Relaxed structures: SnTe

In SnTe, one Sn atom in 16 was replaced by Al, Ge or Pb. All runs used one cell of 32 atoms, in which the atoms and the lattice relaxed.

SnTe (Pnma), relaxed in r2SCAN+rVV10:
{"group": "Pnma", "cell": {"a": 12.217, "b": 4.409, "c": 4.792}, "sites": [["Sn", "4c", 0.1179, 0.75, 0.0963], ["Te", "4c", 0.1427, 0.25, 0.5098]]}

SnTe (Pnma), relaxed in rVV10:
{"group": "Pnma", "cell": {"a": 12.567, "b": 4.547, "c": 4.769}, "sites": [["Sn", "4c", 0.1228, 0.75, 0.103], ["Te", "4c", 0.1385, 0.25, 0.5307]]}

Al substituting for Sn in SnTe (Pnma), 1 in 16, relaxed in r2SCAN+rVV10:
32
Lattice="0.0001 0 -9.3355 0.0001 -8.7683 -4.6677 -12.3658 0 0.0006" pbc="T T T"
Sn -4.65 -7.672 -12.046
Te -10.662 -5.661 -11.852
Te -1.726 -7.672 -11.761
Sn -7.737 -5.518 -11.31
Sn -1.492 -5.487 -9.733
Sn -1.495 -1.105 -9.702
Te -4.436 -5.48 -9.419
Te -4.428 -1.107 -9.406
Te -8.04 -7.672 -9.25
Te -8.019 -3.363 -9.272
Sn -10.947 -3.329 -8.86
Sn -10.989 -7.672 -8.821
Sn -4.705 -7.672 -7.407
Sn -4.698 -3.292 -7.395
Te -10.662 -0.915 -7.185
Te -1.773 -7.672 -7.06
Te -1.751 -3.291 -7.072
Te -10.652 -5.61 -6.683
Sn -7.672 -5.424 -6.623
Sn -7.737 -1.058 -6.642
Sn -1.492 -1.09 -5.065
Sn -1.495 -5.471 -5.034
Te -4.436 -1.096 -4.751
Te -4.428 -5.47 -4.738
Te -7.679 -7.672 -4.638
Te -8.019 -3.213 -4.605
Al -10.31 -7.672 -4.416
Sn -10.947 -3.247 -4.192
Sn -4.698 -3.284 -2.728
Te -1.751 -3.285 -2.405
Sn -7.672 -1.152 -1.955
Te -10.652 -0.966 -2.015

Al substituting for Sn in SnTe (Pnma), 1 in 16, relaxed in rVV10:
32
Lattice="0.0093 0 -9.4493 0.0046 -9.0216 -4.7247 -12.6404 0 0.0127" pbc="T T T"
Sn -4.685 -7.894 -12.292
Te -1.687 -7.894 -12.021
Te -10.923 -5.781 -11.838
Sn -7.928 -5.662 -11.347
Sn -1.557 -5.647 -9.943
Sn -1.552 -1.127 -9.919
Te -4.567 -5.641 -9.645
Te -4.564 -1.136 -9.636
Te -8.146 -7.894 -9.258
Te -8.118 -3.444 -9.258
Sn -11.155 -7.894 -8.864
Sn -11.121 -3.457 -8.875
Sn -4.779 -7.894 -7.58
Sn -4.746 -3.386 -7.583
Te -1.778 -7.894 -7.263
Te -1.734 -3.382 -7.268
Te -10.927 -0.985 -7.113
Te -10.924 -5.751 -6.693
Sn -7.888 -5.601 -6.581
Sn -7.933 -1.104 -6.623
Sn -1.557 -5.639 -5.194
Sn -1.562 -1.119 -5.218
Te -4.569 -5.631 -4.911
Te -4.572 -1.125 -4.92
Te -7.893 -7.894 -4.549
Te -8.122 -3.322 -4.533
Al -10.601 -7.894 -4.279
Sn -11.125 -3.309 -4.151
Sn -4.751 -3.38 -2.858
Te -1.739 -3.384 -2.543
Te -10.928 -1.015 -1.968
Sn -7.892 -1.165 -1.856

Ge substituting for Sn in SnTe (Pnma), 1 in 16, relaxed in r2SCAN+rVV10:
32
Lattice="-0.0088 0 -9.5742 -0.0044 -8.7797 -4.7871 -12.1891 0 -0.0123" pbc="T T T"
Sn -4.654 -7.682 -12.416
Te -1.734 -7.682 -12.041
Te -10.453 -5.581 -12.013
Sn -7.53 -5.502 -11.516
Sn -1.436 -5.488 -10.049
Sn -1.438 -1.091 -10.021
Te -4.362 -5.489 -9.628
Te -4.374 -1.096 -9.627
Te -7.862 -7.682 -9.525
Te -7.862 -3.313 -9.54
Sn -10.794 -7.682 -9.089
Sn -10.782 -3.284 -9.117
Sn -4.671 -7.682 -7.64
Sn -4.668 -3.291 -7.643
Te -1.747 -7.682 -7.225
Te -1.745 -3.299 -7.233
Te -10.448 -1.004 -7.226
Te -10.481 -5.48 -7.114
Sn -7.56 -5.478 -6.731
Sn -7.526 -1.083 -6.728
Sn -1.431 -1.096 -5.262
Sn -1.434 -5.494 -5.233
Te -4.37 -5.489 -4.84
Te -7.857 -3.272 -4.753
Te -4.358 -1.096 -4.841
Te -7.872 -7.682 -4.743
Ge -10.575 -7.682 -4.282
Sn -10.777 -3.301 -4.33
Sn -4.663 -3.294 -2.856
Te -1.74 -3.285 -2.446
Te -10.476 -1.105 -2.327
Sn -7.556 -1.107 -1.944

Ge substituting for Sn in SnTe (Pnma), 1 in 16, relaxed in rVV10:
32
Lattice="-0.0173 0 -9.5535 -0.0087 -9.0513 -4.7767 -12.5268 0 -0.0229" pbc="T T T"
Sn -4.727 -7.92 -12.418
Te -1.734 -7.92 -12.108
Te -10.797 -5.743 -11.911
Sn -7.802 -5.668 -11.473
Sn -1.531 -5.658 -10.059
Sn -1.553 -1.125 -10.035
Te -4.53 -5.657 -9.697
Te -4.56 -1.129 -9.696
Te -8.038 -7.92 -9.43
Te -8.042 -3.417 -9.439
Sn -11.039 -7.92 -9.053
Sn -11.032 -3.399 -9.07
Sn -4.759 -7.92 -7.656
Sn -4.753 -3.393 -7.658
Te -1.766 -7.92 -7.302
Te -1.757 -3.397 -7.309
Te -10.788 -1.045 -7.135
Te -10.823 -5.663 -7.013
Sn -7.83 -5.648 -6.691
Sn -7.793 -1.121 -6.696
Sn -1.544 -5.664 -5.258
Sn -1.522 -1.13 -5.282
Te -4.551 -5.66 -4.919
Te -4.521 -1.131 -4.921
Te -8.048 -7.92 -4.653
Te -8.033 -3.371 -4.662
Ge -10.821 -7.92 -4.251
Sn -11.024 -3.389 -4.293
Sn -4.744 -3.395 -2.881
Te -1.748 -3.392 -2.532
Te -10.815 -1.125 -2.236
Sn -7.821 -1.141 -1.914

Pb substituting for Sn in SnTe (Pnma), 1 in 16, relaxed in r2SCAN+rVV10:
32
Lattice="-0.0008 0 -9.5588 -0.0004 -8.8452 -4.7794 -12.2504 0 -0.0011" pbc="T T T"
Sn -4.684 -7.74 -12.414
Te -1.748 -7.74 -11.994
Te -10.51 -5.482 -11.855
Sn -7.594 -5.518 -11.5
Sn -1.447 -5.535 -10.011
Sn -1.479 -1.133 -10.026
Te -4.372 -5.531 -9.609
Te -4.383 -1.111 -9.609
Te -7.854 -7.74 -9.522
Te -7.862 -3.308 -9.506
Sn -10.771 -7.74 -9.135
Sn -10.788 -3.322 -9.098
Sn -4.673 -7.74 -7.63
Sn -4.684 -3.324 -7.629
Te -1.747 -7.74 -7.211
Te -1.753 -3.307 -7.22
Te -10.488 -5.545 -7.133
Te -10.51 -1.152 -7.076
Sn -7.563 -5.539 -6.705
Sn -7.594 -1.116 -6.721
Sn -1.478 -5.501 -5.246
Sn -1.446 -1.099 -5.232
Te -4.383 -5.523 -4.829
Te -4.372 -1.103 -4.829
Te -7.834 -7.74 -4.725
Te -7.862 -3.326 -4.727
Pb -10.874 -7.74 -4.348
Sn -10.788 -3.312 -4.319
Sn -4.683 -3.31 -2.849
Te -1.753 -3.327 -2.441
Te -10.487 -1.089 -2.354
Sn -7.563 -1.094 -1.925

Pb substituting for Sn in SnTe (Pnma), 1 in 16, relaxed in rVV10:
32
Lattice="-0.0017 0 -9.5393 -0.0009 -9.1217 -4.7696 -12.5782 0 -0.0023" pbc="T T T"
Sn -4.753 -7.981 -12.421
Te -1.746 -7.981 -12.059
Te -10.841 -5.661 -11.747
Sn -7.852 -5.695 -11.447
Sn -1.548 -5.705 -10.02
Sn -1.565 -1.16 -10.031
Te -4.544 -5.704 -9.679
Te -4.547 -1.145 -9.679
Te -8.024 -7.981 -9.41
Te -8.027 -3.413 -9.4
Sn -11.014 -7.981 -9.08
Sn -11.025 -3.417 -9.055
Sn -4.739 -7.981 -7.641
Sn -4.748 -3.426 -7.642
Te -1.742 -7.981 -7.286
Te -1.749 -3.414 -7.294
Te -10.822 -5.71 -7.028
Te -10.84 -1.18 -6.978
Sn -7.825 -5.709 -6.668
Sn -7.851 -1.146 -6.677
Sn -1.564 -5.681 -5.261
Sn -1.547 -1.136 -5.25
Te -4.546 -5.696 -4.909
Te -4.543 -1.137 -4.909
Te -8 -7.981 -4.63
Te -8.027 -3.428 -4.631
Pb -11.101 -7.981 -4.311
Sn -11.024 -3.424 -4.285
Sn -4.747 -3.415 -2.872
Te -1.748 -3.427 -2.524
Te -10.821 -1.131 -2.258
Sn -7.825 -1.132 -1.898
